Relaxed structures: MgGeN2

In MgGeN2, a fraction x of the Ge atoms was replaced by Sn. Every composition used one cell of 16 atoms with 4 of these sites, and the atoms and the lattice relaxed.

MgGeN2 (Pna21), relaxed in HSE06 (VASP):
{"group": "Pna2_1", "cell": {"a": 5.488, "b": 6.592, "c": 5.16}, "sites": [["Ge", "4a", 0.0736, 0.6258, 0.0077], ["Mg", "4a", 0.0847, 0.1234, 0.0001], ["N", "4a", 0.0597, 0.6061, 0.3667], ["N", "4a", 0.101, 0.1445, 0.4067]]}

Mg4SnGe3N8 (P1), relaxed in HSE06 (VASP):
16
Lattice="5.5935 -0.0043 -0.0004 -0.0051 6.6671 0.0033 -0.0004 0.0026 5.2296" pbc="T T T"
Mg 0.479 0.826 0.009
Sn 0.42 4.18 0.035
Ge 3.209 5.874 0.029
N 3.11 5.976 1.896
N 0.577 0.971 2.1
N 3.366 2.344 2.112
N 0.332 4.042 2.088
Ge 2.368 0.838 2.644
Mg 2.368 4.151 2.621
Mg 5.083 5.884 2.623
Ge 5.161 2.448 2.67
N 2.409 0.702 4.508
N 5.188 2.496 4.514
N 2.389 4.292 4.724
N 4.972 5.841 4.712
Mg 3.274 2.459 5.23

Mg4SnGe3N8 (P1), relaxed in PBEsol (VASP):
16
Lattice="5.6042 -0.0046 -0.0005 -0.0055 6.6907 0.0035 -0.0005 0.0027 5.2444" pbc="T T T"
Mg 0.481 0.828 0.012
Mg 3.278 2.465 0.002
Sn 0.421 4.196 0.034
Ge 3.214 5.895 0.03
N 3.116 5.992 1.906
N 0.574 0.97 2.102
N 3.367 2.357 2.114
N 0.333 4.061 2.101
Mg 2.373 4.164 2.628
Mg 5.094 5.905 2.629
Ge 2.372 0.84 2.652
Ge 5.171 2.456 2.676
N 2.412 0.709 4.525
N 5.196 2.499 4.53
N 2.4 4.302 4.732
N 4.983 5.869 4.72

Mg2SnGeN4 (Pc), relaxed in HSE06 (VASP):
{"group": "Pc", "cell": {"a": 5.314, "b": 5.702, "c": 8.557, "beta": 128.28}, "sites": [["Ge", "2a", 0.3827, 0.3277, 0.8748], ["Mg", "2a", 0.6256, 0.174, 0.6233], ["Mg", "2a", 0.8766, 0.3416, 0.3751], ["N", "2a", 0.0417, 0.1742, 0.6445], ["N", "2a", 0.2689, 0.3625, 0.3721], ["N", "2a", 0.4994, 0.1798, 0.1055], ["N", "2a", 0.7353, 0.3205, 0.8779], ["Sn", "2a", 0.1323, 0.1713, 0.1269]]}

Mg4Sn3GeN8 (P1), relaxed in HSE06 (VASP):
16
Lattice="5.7992 -0.0062 0.0006 -0.0075 6.8037 -0.0044 0.0005 -0.0035 5.3785" pbc="T T T"
Mg 0.531 0.851 0.007
Mg 3.348 2.524 0.005
Sn 0.459 4.256 0.033
Sn 3.352 6.005 0.019
N 0.659 0.863 2.11
N 3.335 2.391 2.12
N 0.401 4.215 2.091
N 3.284 6.103 2.094
Ge 2.43 0.848 2.721
Sn 5.315 2.472 2.722
Mg 2.409 4.243 2.702
Mg 5.325 5.984 2.704
N 2.446 0.834 4.587
N 5.331 2.543 4.781
N 2.412 4.277 4.803
N 5.3 5.946 4.793

Mg4Sn3GeN8 (P1), relaxed in PBEsol (VASP):
16
Lattice="5.8098 -0.0068 0.0012 -0.0082 6.8232 -0.0048 0.0011 -0.0038 5.3942" pbc="T T T"
Mg 0.533 0.854 0.01
Mg 3.354 2.531 0.009
Sn 0.459 4.269 0.031
Sn 3.357 6.022 0.021
N 0.658 0.857 2.11
N 3.333 2.403 2.121
N 0.404 4.233 2.102
N 3.291 6.115 2.108
Ge 2.435 0.85 2.73
Sn 5.325 2.478 2.73
Mg 2.415 4.254 2.709
Mg 5.332 6.002 2.711
N 2.449 0.843 4.604
N 5.338 2.543 4.8
N 2.422 4.282 4.81
N 5.314 5.97 4.8

MgSnN2 (Pna21), relaxed in HSE06 (VASP):
{"group": "Pna2_1", "cell": {"a": 5.901, "b": 6.864, "c": 5.461}, "sites": [["Mg", "4a", 0.0831, 0.1246, 0.0029], ["N", "4a", 0.0783, 0.6213, 0.3843], ["N", "4a", 0.0857, 0.1284, 0.3884], ["Sn", "4a", 0.0834, 0.6257, 0.0057]]}
